Relaxed structures: Sc5Ti3N8

In Sc5Ti3N8, one Sc atom in 10 (site 3 of 3) was replaced by In or Ta. All runs used one cell of 32 atoms, in which the atoms and the lattice relaxed.

In substituting for Sc (site 3 of 3) in Sc5Ti3N8 (R-3m), 1 in 10, relaxed in r2SCAN:
{"group": "C2/m", "cell": {"a": 10.746, "b": 6.21, "c": 10.816, "beta": 109.44}, "sites": [["In", "2a", 0, 0, 0], ["N", "4i", 0.1197, 0, 0.3704], ["N", "4i", 0.1207, 0.5, 0.87], ["N", "4i", 0.1225, 0.5, 0.3685], ["N", "4i", 0.1244, 0, 0.866], ["N", "8j", 0.1252, 0.2448, 0.6302], ["N", "8j", 0.1264, 0.2589, 0.1322], ["Sc", "2b", 0, 0.5, 0], ["Sc", "2c", 0, 0, 0.5], ["Sc", "2d", 0, 0.5, 0.5], ["Sc", "4e", 0.25, 0.25, 0], ["Sc", "4f", 0.25, 0.25, 0.5], ["Sc", "4i", 0.2494, 0, 0.2507], ["Ti", "4i", 0.2489, 0, 0.747], ["Ti", "8j", 0.0005, 0.2525, 0.7469]]}

In substituting for Sc (site 3 of 3) in Sc5Ti3N8 (R-3m), 1 in 10, relaxed in PBEsol:
{"group": "C2/m", "cell": {"a": 10.671, "b": 6.168, "c": 10.747, "beta": 109.44}, "sites": [["In", "2a", 0, 0, 0], ["N", "4i", 0.1196, 0, 0.3703], ["N", "4i", 0.1206, 0.5, 0.8699], ["N", "4i", 0.1225, 0.5, 0.3685], ["N", "4i", 0.1245, 0, 0.8653], ["N", "8j", 0.1252, 0.2448, 0.6301], ["N", "8j", 0.1267, 0.2597, 0.1327], ["Sc", "2b", 0, 0.5, 0], ["Sc", "2c", 0, 0, 0.5], ["Sc", "2d", 0, 0.5, 0.5], ["Sc", "4e", 0.25, 0.25, 0], ["Sc", "4f", 0.25, 0.25, 0.5], ["Sc", "4i", 0.2495, 0, 0.2509], ["Ti", "4i", 0.2488, 0, 0.7467], ["Ti", "8j", 0.0005, 0.2525, 0.7467]]}

Ta substituting for Sc (site 3 of 3) in Sc5Ti3N8 (R-3m), 1 in 10, relaxed in r2SCAN:
{"group": "C2/m", "cell": {"a": 10.725, "b": 6.181, "c": 10.735, "beta": 109.43}, "sites": [["N", "4i", 0.1197, 0, 0.3693], ["N", "4i", 0.12, 0.5, 0.8705], ["N", "4i", 0.1209, 0, 0.8718], ["N", "4i", 0.1228, 0.5, 0.3678], ["N", "8j", 0.1224, 0.2489, 0.1264], ["N", "8j", 0.1252, 0.2446, 0.6305], ["Sc", "2b", 0, 0.5, 0], ["Sc", "2c", 0, 0, 0.5], ["Sc", "2d", 0, 0.5, 0.5], ["Sc", "4e", 0.25, 0.25, 0], ["Sc", "4f", 0.25, 0.25, 0.5], ["Sc", "4i", 0.2494, 0.5, 0.7499], ["Ta", "2a", 0, 0, 0], ["Ti", "4i", 0.2493, 0.5, 0.2478], ["Ti", "8j", 0.0003, 0.2497, 0.7501]]}

Ta substituting for Sc (site 3 of 3) in Sc5Ti3N8 (R-3m), 1 in 10, relaxed in PBEsol:
{"group": "C2/m", "cell": {"a": 10.649, "b": 6.138, "c": 10.663, "beta": 109.43}, "sites": [["N", "4i", 0.1197, 0, 0.3693], ["N", "4i", 0.1199, 0.5, 0.8704], ["N", "4i", 0.1211, 0, 0.8714], ["N", "4i", 0.1228, 0.5, 0.3677], ["N", "8j", 0.1226, 0.2495, 0.1267], ["N", "8j", 0.1252, 0.2445, 0.6306], ["Sc", "2b", 0, 0.5, 0], ["Sc", "2c", 0, 0, 0.5], ["Sc", "2d", 0, 0.5, 0.5], ["Sc", "4e", 0.25, 0.25, 0], ["Sc", "4f", 0.25, 0.25, 0.5], ["Sc", "4i", 0.2495, 0.5, 0.7499], ["Ta", "2a", 0, 0, 0], ["Ti", "4i", 0.2492, 0.5, 0.2476], ["Ti", "8j", 0.0003, 0.2499, 0.7499]]}
